Orthorhombic BaPb4TeS4 from first principles

This crystal was modelled from BaPb4Se5 (Immm) by replacing Se by Te, then replacing 80% of the Te by S in an ordered pattern.

Method
Structure relaxed by HSE06 in the program VASP. Also run on that structure: MS1 (VASP). Relaxed separately: r2SCAN (VASP) and the machine-learned potential PET-OMat-S.

Computing times, on virtual CPUs of a shared Intel Xeon server
Method | k-points | One run
HSE06 (VASP) | 3×3×3 | 12 min on 16 CPUs
r2SCAN (VASP) | 5×5×5 | 3.2 min on 6 CPUs
MS1 (VASP) | 5×5×5 | 8.3 min on 2 CPUs
PET-OMat-S | n/a | under 1 s on 1 CPU
One run is the wall time to compute the 10-atom cell from scratch, at fixed geometry with those k-points, plus any analysis of its bands, orbitals and charges, which differs between methods. Semilocal runs correct the energies, forces and stresses of HSE06 (VASP) for a coarse k-mesh, and a single run's time leaves them out.

A machine-learned potential finds that this structure, once disturbed, distorts and gains at least 8 meV per atom. Spin-orbit coupling is left out of the properties listed below, though the crystal holds Pb and Te. The formation energy's elemental references include the S8 molecule. MS1 is a meta-GGA “made simple”, with one fitted parameter. MS1 typically makes a semiconductor's gap 0.6 eV too narrow. The HSE06 k-mesh is coarse, which can put its gap about 0.1 eV off.

Structure
The crystal is orthorhombic, Imm2 (No. 44), with a = 4.342 Å, b = 6.202 Å, c = 21.834 Å. Its sites are S 2b (0, 1/2, 0.0041), 2b (0, 1/2, 0.3941), 2b (1/2, 0, 0.1015), 2b (0, 1/2, 0.1966); Te 2b (1/2, 0, 0.3017); Ba 2a (0, 0, 0.9975); Pb 2a (0, 0, 0.7989), 2a (0, 0, 0.1919), 2a (0, 0, 0.6049), 2a (0, 0, 0.4088). Ba has 6 S at 3.10 to 3.14 Å.

Properties
Band gap (eV): HSE06 gives 1.11, r2SCAN gives 0.95, MS1 gives 0.80
Formation energy (eV/atom): HSE06 gives −0.854, r2SCAN gives −0.964, PET-OMat-S gives −0.804
Volume per atom (Å³): HSE06 gives 29.40, r2SCAN gives 29.58, PET-OMat-S gives 30.11
Harmonic-mean electron mass (m_e): r2SCAN gives 0.387, MS1 gives 0.380
Harmonic-mean hole mass (m_e): r2SCAN gives 0.16, MS1 gives 0.14

In HSE06 the gap is indirect.

Stability
At 0 K, PET-OMat-S finds it unstable, with imaginary vibration at the zone centre (down to 66i cm⁻¹).